Computed properties of MoCu5 (P6322)

MoCu5 was modelled from WCu5 (P6322; itself made from MoAl5 by substitution) by replacing W by Mo.

The geometry is from r2SCAN (VASP, 500 eV cutoff) under symmetry constraints. Single-point runs followed with PBEsol (GPAW). Values from PBE (Quantum ESPRESSO) and the machine-learned potential PET-MAD-S 1.6 follow a separate relaxation.

Computing times, on virtual CPUs of a shared server
Method | k-points | One run
r2SCAN (VASP) | 8×8×4 | not given
r2SCAN (GPAW) | 8×8×4 | 1.7 min on 6 CPUs
PBE (Quantum ESPRESSO) | 8×8×4 | not given
PBEsol (GPAW) | 8×8×4 | 2.1 min on 2 CPUs
PET-MAD-S 1.6 | n/a | under 1 s on 1 CPU
One run is the wall time to compute the 12-atom cell from scratch, at fixed geometry with those k-points, plus any analysis of its bands, orbitals and charges, which differs between methods.

The density of states is a broadened average over interpolated bands, and can be 20% or more from the value at the Fermi level itself. A review of the runs doubts the density of states, as the average over energy may be far from the value at the Fermi level itself, and can even change the other way.

{"space_group": "P6322 (No. 182)", "abc_angstrom": [4.471, 4.471, 8.552], "angles": [90, 90, 120], "sites": [["Cu", "6g", 0, 0.6714, 0], ["Cu", "2b", 0, 0, 0.25], ["Cu", "2d", 0.6667, 0.3333, 0.25], ["Mo", "2c", 0.3333, 0.6667, 0.25]]}

Property | Method and value
Formation energy (eV/atom) | r2SCAN gives 0.315, PBE gives 0.285, PET-MAD-S 1.6 gives 0.285
Volume per atom (Å³) | r2SCAN gives 12.34, PBE gives 12.66, PET-MAD-S 1.6 gives 12.31
Bulk modulus (GPa) | PET-MAD-S 1.6 gives 164
Density of states within 0.4 eV of E_F (states/eV per atom) | r2SCAN gives 0.70, PBE gives 0.78, PBEsol gives 0.77

It has no band gap in r2SCAN, and the states at the Fermi level are mainly Mo d and Cu d.

At 0 K, PET-MAD-S 1.6 finds no imaginary vibration in a supercell of 48 atoms. In r2SCAN it is unstable against its elements.